Computed properties of NbAu6Ga (P4/mmm)

NbAu6Ga was derived from NbNi6Ga (P4/mmm) by replacing Ni by Au.

Our DFT code relaxed the cell in PBEsol, with our DFT code's soft PAW datasets, plane waves to 420 eV, Gaussian smearing of 0.1 eV. That geometry also served for the hybrid HSE06 (our DFT code). A copy was also relaxed with the machine-learned potential MACE-MPA-0 and BEEF-vdW (VASP).

Computing times, on virtual CPUs of a shared AMD EPYC server
Method | k-points | One run
PBEsol (our DFT code) | 10×10×5 | 41 s on 1 CPU
BEEF-vdW (VASP) | 10×10×5 | not given
HSE06 (our DFT code) | 8×8×4 | 58 s on 6 CPUs
MACE-MPA-0 | n/a | under 1 s on 1 CPU
One run is the wall time to compute the 8-atom cell from scratch, at fixed geometry with those k-points, plus any analysis of its bands, orbitals and charges, which differs between methods.

A machine-learned potential finds that this structure, once disturbed, distorts and gains at least 30 meV per atom. HSE06 tends to make a metal's bands too wide and its moments too large, so a GGA is often nearer to measurement. BEEF-vdW is a GGA with nonlocal correlation for dispersion forces, fitted with surface chemistry in mind. The density of states is a broadened average over interpolated bands, and can be 20% or more from the value at the Fermi level itself.

The crystal is tetragonal, P4/mmm (No. 123), with a = 4.261 Å, c = 7.497 Å. Its sites are Au 1c (1/2, 1/2, 0), 1d (1/2, 1/2, 1/2), 4i (0, 1/2, 0.251); Ga 1b (0, 0, 1/2); Nb 1a (0, 0, 0).

At 0 K, MACE-MPA-0 finds no imaginary vibration in a supercell of 32 atoms. In PBEsol it is unstable against its elements.

Property | PBEsol | HSE06 | MACE-MPA-0 | BEEF-vdW
Formation energy (eV/atom) | 0.023 | n/a | 0.024 | 0.077
Volume per atom (Å³) | 17.01 | n/a | 17.84 | 18.47
Bulk modulus (GPa) | 163 | n/a | 130 | n/a
Density of states at E_F (states/eV per atom) | 0.75 | 0.57 | n/a | 0.78
Shear modulus (GPa) | 12 | n/a | 15 | n/a
Debye temperature from elasticity (K) | 112 | n/a | 128 | n/a
Highest phonon at Γ (cm⁻¹) | 160 | n/a | 137 | n/a

It has no band gap in PBEsol, and the states at the Fermi level are mainly Nb d and Au d. It has none in HSE06 either. r2SCAN in our DFT code has no result, as it relaxes the crystal to another structure.